Magnetic moments of MgEu2Ru2 (P4/mbm)

The starting structure is that of MgPr2Ni2 (P4/mbm), with Pr replaced by Eu, and Ni replaced by Ru.

Method
VASP relaxed the atoms and the lattice in PBE+U, with PBE PAW potentials (Mg, Ru_pv, Eu), a 520 eV cutoff, Gaussian smearing of 0.1 eV, U = 6 eV on Eu f and 4×4×6 k-points along the computed cell's own vectors. The spins are collinear and spin–orbit coupling is left out, so no moment has an orbital part. An atom's moment is the part within a sphere round it, so the atoms' moments needn't add up to the cell's. In a test, a search of spin orders like the one below ended with antiparallel spins for three in four known antiferromagnets, and with parallel ones for seven in eight ferromagnets.

Computing times, on virtual CPUs of a shared Intel Xeon server
Method | k-points | Work | Runs | Total CPU time
PBE+U (VASP) | 4×4×6 | 1 cell of 10 atoms, relaxed | 7 | 62 h
A total includes any relaxation, mostly from another method's geometry, and further runs for band edges, spin states, other properties or references, whose cells and meshes can differ.

The atoms moved far, or the cell changed much in shape, as it relaxed. So its bonds may not be those of the starting structure. The PBE+U formation energy is against the pure elements, each relaxed by the same method, and has no fitted corrections. In a test on known compounds, such values lay typically 0.05 eV per atom from measured enthalpies, and over 0.18 in one case of ten.

Structure
The crystal is tetragonal (P4/mbm). Its 10-atom cell in fractional coordinates:
a, b, c = 7.124, 7.124, 4.752 Å; α, β, γ = 90°, 90°, 90°
Mg 0 0 0
Mg 0.5 0.5 0
Ru 0.3832 0.8832 0
Ru 0.1168 0.3832 0
Ru 0.8832 0.6168 0
Ru 0.6168 0.1168 0
Eu 0.1784 0.6784 0.5
Eu 0.3216 0.1784 0.5
Eu 0.6784 0.8216 0.5
Eu 0.8216 0.3216 0.5

Spin moments in μB, in the same order of atoms:
PBE+U: 0.00 0.00 0.46 0.46 0.46 0.46 6.74 6.74 6.74 6.74

Results
Net spin moment of the 10-atom cell: PBE+U gives 30.94 μB
Formation energy: PBE+U gives 0.255 eV/atom
Volume: PBE+U gives 24.11 Å³ per atom

In PBE+U the state given has parallel spins, and no gap or one of under 0.1 eV. Its spins started with sizes of 7 μB on Eu. The crystal was first relaxed from a start with parallel spins, and two other patterns of signs were then tried at that geometry. The first state is the one given. The nearest other had antiparallel spins that cancel, and lay 23 meV per atom of Eu above it. An order that wasn't tried may lie lower. The relaxation kept the symmetry of the atoms and their starting spins. Any distortions of under 0.02 Å were then averaged out.

As the formation energy is positive, the crystal is unstable against its elements in this method.